Relaxed structures: CdNiS2

The amount of Ga in CdNiS2 was varied, by putting it in place of one Cd atom in cells of 36 and 16 atoms. In each cell the atoms and the lattice relaxed.

Ga substituting for Cd in CdNiS2 (P3m1), 11.1% Ga, spin-polarized, relaxed in PBE (VASP):
{"group": "R3m", "cell": {"a": 11.582, "c": 19.152}, "sites": [["Cd", "3a", 0, 0, 0.1608], ["Cd", "3a", 0, 0, 0.4943], ["Cd", "18c", 0.0024, 0.3336, 0.1604], ["Ga", "3a", 0, 0, 0.8337], ["Ni", "9b", 0.2191, 0.1096, 0.0019], ["Ni", "9b", 0.2219, 0.4438, 0.3413], ["Ni", "9b", 0.2221, 0.4443, 0.0039], ["S", "3a", 0, 0, 0.0282], ["S", "3a", 0, 0, 0.3622], ["S", "3a", 0, 0, 0.7105], ["S", "9b", 0.2092, 0.1046, 0.8823], ["S", "9b", 0.221, 0.1105, 0.5563], ["S", "9b", 0.2219, 0.4437, 0.8868], ["S", "18c", 0.0021, 0.335, 0.6948]]}

Ga substituting for Cd in CdNiS2 (P3m1), 25% Ga, spin-polarized, relaxed in PBE (VASP):
16
Lattice="-3.8261 -0.0155 -6.3703 3.8261 -0.0155 -6.3703 3.8261 -6.6406 -0.0159" pbc="T T T"
S 2.002 -5.608 -10.547
S 0 -2.135 -10.463
Ga 3.826 -6.652 -9.592
Cd 1.976 -3.334 -9.404
S 3.826 -6.639 -7.235
S 1.933 -3.353 -6.891
Ni 1.908 -5.57 -6.474
Ni 5.744 -5.57 -6.474
Ni 0 -2.226 -6.542
Ni 3.826 -2.214 -6.384
S 0 -2.194 -4.287
S 1.824 -5.593 -4.177
Cd 1.85 -3.318 -3.033
Cd 0 -0.034 -3.035
S 1.894 -3.338 -0.521
S 0 -0.007 -0.531
